Relaxed structures: RuAl6Si2

One point defect at a time was put into RuAl6Si2: Si vacancy; Al-on-Si antisite. The perfect cell has 27 atoms. Its lattice was held, and the atoms relaxed.

RuAl6Si2 (P31m), relaxed in r2SCAN (our DFT code):
{"group": "P31m", "cell": {"a": 6.736, "c": 3.609}, "sites": [["Al", "3c", 0, 0.3806, 0], ["Al", "3c", 0, 0.7407, 0.5001], ["Ru", "1a", 0, 0, 0.0002], ["Si", "2b", "1/3", "2/3", 0.4999]]}

RuAl6Si2 (P31m), relaxed in PBEsol (our DFT code):
{"group": "P31m", "cell": {"a": 6.746, "c": 3.59}, "sites": [["Al", "3c", 0, 0.3816, 0.9999], ["Al", "3c", 0, 0.7406, 0.5001], ["Ru", "1a", 0, 0, 0.0003], ["Si", "2b", "1/3", "2/3", 0.4998]]}

RuAl6Si2 (P31m), relaxed in r2SCAN+SOC (our DFT code):
{"group": "P31m", "cell": {"a": 6.735, "c": 3.611}, "sites": [["Al", "3c", 0, 0.3807, 0.9999], ["Al", "3c", 0, 0.7406, 0.5004], ["Ru", "1a", 0, 0, 0.0003], ["Si", "2b", "1/3", "2/3", 0.4993]]}

RuAl6Si2 (P31m), relaxed in OFR2 (VASP):
{"group": "P31m", "cell": {"a": 6.734, "c": 3.607}, "sites": [["Al", "3c", 0, 0.3798, 0], ["Al", "3c", 0, 0.7408, 0.5005], ["Ru", "1a", 0, 0, 0.0003], ["Si", "2b", "1/3", "2/3", 0.4992]]}

A neutral Si vacancy in RuAl6Si2 (P31m), 27-atom cell, relaxed in r2SCAN (our DFT code):
{"group": "R3", "cell": {"a": 11.668, "c": 10.826}, "sites": [["Al", "9b", 0.0824, 0.8491, 0.169], ["Al", "9b", 0.0835, 0.8369, 0.4999], ["Al", "9b", 0.0869, 0.8408, 0.8308], ["Al", "9b", 0.1949, 0.4497, 0.0033], ["Al", "9b", 0.2024, 0.4575, 0.6665], ["Al", "9b", 0.2054, 0.4563, 0.3308], ["Ru", "9b", 0.0013, 0.6643, 0.6665], ["Si", "3a", 0, 0, 0.4951], ["Si", "3a", 0, 0, 0.8356], ["Si", "9b", 0.0004, 0.3361, 0.1674]]}

A neutral Si vacancy in RuAl6Si2 (P31m), 27-atom cell, relaxed in PBEsol (our DFT code):
{"group": "R3", "cell": {"a": 11.684, "c": 10.77}, "sites": [["Al", "9b", 0.0822, 0.8499, 0.5023], ["Al", "9b", 0.0839, 0.837, 0.8344], ["Al", "9b", 0.0866, 0.5793, 0.8301], ["Al", "9b", 0.1969, 0.4526, 0.3365], ["Al", "9b", 0.2042, 0.4555, 0.6642], ["Al", "9b", 0.2048, 0.4608, 0.9999], ["Ru", "9b", 0.001, 0.6637, 0], ["Si", "3a", 0, 0, 0.1668], ["Si", "3a", 0, 0, 0.8292], ["Si", "9b", 0.0004, 0.3359, 0.5007]]}

A neutral Si vacancy in RuAl6Si2 (P31m), 27-atom cell, relaxed in r2SCAN+SOC (our DFT code):
{"group": "R3", "cell": {"a": 11.666, "c": 10.833}, "sites": [["Al", "9b", 0.0823, 0.8487, 0.1691], ["Al", "9b", 0.0835, 0.8369, 0.4997], ["Al", "9b", 0.0869, 0.8408, 0.831], ["Al", "9b", 0.1948, 0.4496, 0.0032], ["Al", "9b", 0.2018, 0.4568, 0.6664], ["Al", "9b", 0.2055, 0.4566, 0.3309], ["Ru", "9b", 0.0014, 0.6644, 0.6666], ["Si", "3a", 0, 0, 0.4952], ["Si", "3a", 0, 0, 0.8359], ["Si", "9b", 0.0005, 0.336, 0.1673]]}

A neutral Si vacancy in RuAl6Si2 (P31m), 27-atom cell, relaxed in OFR2 (VASP):
{"group": "R3", "cell": {"a": 11.664, "c": 10.822}, "sites": [["Al", "9b", 0.0831, 0.8498, 0.1688], ["Al", "9b", 0.0836, 0.837, 0.5006], ["Al", "9b", 0.0869, 0.8404, 0.8304], ["Al", "9b", 0.1962, 0.4508, 0.0028], ["Al", "9b", 0.2047, 0.459, 0.6669], ["Al", "9b", 0.2051, 0.4555, 0.3309], ["Ru", "9b", 0.0009, 0.6639, 0.6665], ["Si", "3a", 0, 0, 0.4951], ["Si", "3a", 0, 0, 0.8351], ["Si", "9b", 0.0001, 0.3361, 0.1674]]}

A neutral Al-on-Si antisite in RuAl6Si2 (P31m), 27-atom cell, relaxed in r2SCAN (our DFT code):
{"group": "R3", "cell": {"a": 11.668, "c": 10.826}, "sites": [["Al", "3a", 0, 0, 0.1611], ["Al", "9b", 0.0821, 0.5767, 0.8338], ["Al", "9b", 0.0846, 0.8394, 0.8339], ["Al", "9b", 0.0851, 0.8387, 0.4993], ["Al", "9b", 0.1992, 0.4505, 0.6684], ["Al", "9b", 0.2027, 0.4558, 0.9976], ["Al", "9b", 0.2058, 0.0793, 0.6671], ["Ru", "9b", 0.0007, 0.6668, 0.3334], ["Si", "3a", 0, 0, 0.4941], ["Si", "3a", 0, 0, 0.845], ["Si", "9b", 0.0034, 0.3338, 0.4999]]}

A neutral Al-on-Si antisite in RuAl6Si2 (P31m), 27-atom cell, relaxed in PBEsol (our DFT code):
{"group": "R3", "cell": {"a": 11.684, "c": 10.77}, "sites": [["Al", "3a", 0, 0, 0.4946], ["Al", "9b", 0.0823, 0.5768, 0.1673], ["Al", "9b", 0.0848, 0.8396, 0.1673], ["Al", "9b", 0.0853, 0.839, 0.8324], ["Al", "9b", 0.1988, 0.4508, 0.0014], ["Al", "9b", 0.2018, 0.4556, 0.3313], ["Al", "9b", 0.2048, 0.0786, 0.0004], ["Ru", "9b", 0.0006, 0.6667, 0.6668], ["Si", "3a", 0, 0, 0.1788], ["Si", "3a", 0, 0, 0.8267], ["Si", "9b", 0.0032, 0.3337, 0.8331]]}

A neutral Al-on-Si antisite in RuAl6Si2 (P31m), 27-atom cell, relaxed in r2SCAN+SOC (our DFT code):
{"group": "R3", "cell": {"a": 11.666, "c": 10.833}, "sites": [["Al", "3a", 0, 0, 0.1611], ["Al", "9b", 0.0821, 0.5765, 0.8338], ["Al", "9b", 0.0846, 0.8394, 0.8339], ["Al", "9b", 0.0851, 0.8388, 0.4995], ["Al", "9b", 0.1993, 0.4506, 0.6685], ["Al", "9b", 0.2026, 0.4559, 0.9975], ["Al", "9b", 0.2059, 0.0793, 0.6671], ["Ru", "9b", 0.0006, 0.667, 0.3335], ["Si", "3a", 0, 0, 0.4939], ["Si", "3a", 0, 0, 0.8449], ["Si", "9b", 0.0036, 0.3339, 0.4998]]}

A neutral Al-on-Si antisite in RuAl6Si2 (P31m), 27-atom cell, relaxed in OFR2 (VASP):
{"group": "R3", "cell": {"a": 11.664, "c": 10.822}, "sites": [["Al", "3a", 0, 0, 0.1616], ["Al", "9b", 0.0823, 0.5764, 0.8336], ["Al", "9b", 0.0846, 0.8393, 0.8337], ["Al", "9b", 0.085, 0.8387, 0.4996], ["Al", "9b", 0.2002, 0.451, 0.6682], ["Al", "9b", 0.2035, 0.4564, 0.9978], ["Al", "9b", 0.2066, 0.08, 0.6671], ["Ru", "9b", 0.0006, 0.667, 0.3334], ["Si", "3a", 0, 0, 0.4948], ["Si", "3a", 0, 0, 0.8435], ["Si", "9b", 0.0035, 0.334, 0.4999]]}
